Relaxed structures: CrAu5

One point defect at a time was put into CrAu5: Cr vacancy; Cr-on-Au antisite (site 2 of 3); O interstitial. The perfect cell has 24 atoms. Its lattice was held, and the atoms relaxed.

CrAu5 (Cmmm), spin-polarized, relaxed in PBEsol:
{"group": "Cmmm", "cell": {"a": 4.096, "b": 12.162, "c": 4.001}, "sites": [["Au", "2c", 0, 0.5, 0.5], ["Au", "4i", 0, 0.3367, 0], ["Au", "4j", 0, 0.1633, 0.5], ["Cr", "2a", 0, 0, 0]]}

A neutral Cr vacancy in CrAu5 (Cmmm), 24-atom cell, spin-polarized, relaxed in PBEsol:
{"group": "Fmmm", "cell": {"a": 8.002, "b": 8.192, "c": 24.325}, "sites": [["Au", "8d", 0.25, 0, 0.25], ["Au", "8e", 0.25, 0.25, 0], ["Au", "8i", 0, 0, 0.1671], ["Au", "8i", 0, 0, 0.3311], ["Au", "16j", 0.25, 0.25, 0.1672], ["Au", "16m", 0, 0.2499, 0.0805], ["Au", "16n", 0.2485, 0, 0.0801], ["Cr", "4b", 0, 0, 0.5], ["Cr", "8c", 0, 0.25, 0.25]]}

A neutral Cr vacancy in CrAu5 (Cmmm), 24-atom cell, spin-polarized, relaxed in r2SCAN:
{"group": "Fmmm", "cell": {"a": 8.073, "b": 8.31, "c": 24.605}, "sites": [["Au", "8d", 0.25, 0, 0.25], ["Au", "8e", 0.25, 0.25, 0], ["Au", "8i", 0, 0, 0.1669], ["Au", "8i", 0, 0, 0.3311], ["Au", "16j", 0.25, 0.25, 0.1671], ["Au", "16m", 0, 0.2495, 0.0806], ["Au", "16n", 0.248, 0, 0.08], ["Cr", "4b", 0, 0, 0.5], ["Cr", "8c", 0, 0.25, 0.25]]}

A neutral Cr-on-Au antisite (site 2 of 3) in CrAu5 (Cmmm), 24-atom cell, spin-polarized, relaxed in PBEsol:
24
Lattice="-4.0959 0 4.001 4.0959 0 4.001 0 12.1625 -4.001" pbc="T T T"
Au 0 6.092 -2
Au 0 10.171 -2
Au -2.048 12.127 -1.898
Au -0.007 4.097 0
Cr -2.048 6.106 0
Au -0.019 8.094 0
Cr -2.048 10.072 0
Au 2.048 10.207 0
Au -2.048 12.127 1.898
Au 0 1.985 2
Au -2.048 4.098 1.994
Au 2.048 4.098 2.007
Au 0 6.092 2
Au -2.048 8.08 2.012
Au 2.048 8.08 1.989
Au 0 10.171 2
Cr 0.057 0.028 4.001
Cr 4.039 0.028 4.001
Au -2.048 2.006 4.001
Au 2.048 1.964 4.001
Au 0.007 4.097 4.001
Cr -2.048 6.051 4.001
Au 0.019 8.094 4.001
Au 0 1.985 6.001

A neutral Cr-on-Au antisite (site 2 of 3) in CrAu5 (Cmmm), 24-atom cell, spin-polarized, relaxed in r2SCAN:
24
Lattice="-4.1552 0 4.0367 4.1552 0 4.0367 0 12.3026 -4.0367" pbc="T T T"
Au 0 6.159 -2.018
Au 0 10.286 -2.018
Au -2.078 12.269 -1.922
Au -0.006 4.142 0
Cr -2.078 6.178 0
Au -0.019 8.183 0
Cr -2.078 10.181 0
Au 2.078 10.322 0
Au -2.078 12.269 1.922
Au 0 2.017 2.018
Au -2.078 4.144 2.014
Au 2.078 4.144 2.023
Au 0 6.159 2.018
Au -2.078 8.17 2.033
Au 2.078 8.17 2.003
Au 0 10.286 2.018
Cr 0.058 0.033 4.037
Cr 4.097 0.033 4.037
Au -2.078 2.023 4.037
Au 2.078 2 4.037
Au 0.006 4.142 4.037
Cr -2.078 6.119 4.037
Au 0.019 8.183 4.037
Au 0 2.017 6.055

A neutral O interstitial in CrAu5 (Cmmm), 24-atom cell, spin-polarized, relaxed in PBEsol:
25
Lattice="-4.0959 0 4.001 4.0959 0 4.001 0 12.1625 -4.001" pbc="T T T"
Au 0 9.937 -2.12
Au 0 4.035 0
Au 0 7.883 0
Au -2.131 9.958 0
Au 2.131 9.958 0
O 0 10.953 0
Au 0 1.935 1.93
Au -2.048 3.999 2
Au 2.048 3.999 2
Au 0 5.935 2.007
Au -2.048 7.904 2
Au 2.048 7.904 2
Au -2.048 12.018 2
Au 2.048 12.018 2
Au 0 9.937 2.12
Cr 0 0.434 4.001
Au -2.105 1.912 4.001
Au 2.105 1.912 4.001
Au 0 3.938 4.001
Cr -2.044 5.939 4.001
Cr 2.044 5.939 4.001
Au 0 7.827 4.001
Cr 0 12.039 4.001
Au 0 5.935 5.995
Au 0 1.935 6.072

A neutral O interstitial in CrAu5 (Cmmm), 24-atom cell, spin-polarized, relaxed in r2SCAN (doubtful):
25
Lattice="-4.1552 0 4.0367 4.1552 0 4.0367 0 12.3026 -4.0367" pbc="T T T"
Au 0 10.084 -2.172
Au 0 4.092 0
Au 0 7.914 0
Au -2.184 10.116 0
Au 2.184 10.116 0
O 0 10.794 0
Au 0 1.974 1.967
Au -2.078 4.048 2.018
Au 2.078 4.048 2.018
Au 0 6.01 2.046
Au -2.078 8.025 2.018
Au 2.078 8.025 2.018
Au -2.078 12.194 2.018
Au 2.078 12.194 2.018
Au 0 10.084 2.172
Cr 0 0.278 4.037
Au -2.118 1.949 4.037
Au 2.118 1.949 4.037
Au 0 3.992 4.037
Cr -2.069 6.017 4.037
Cr 2.069 6.017 4.037
Au 0 7.955 4.037
Cr 0 12.236 4.037
Au 0 6.01 6.028
Au 0 1.974 6.106
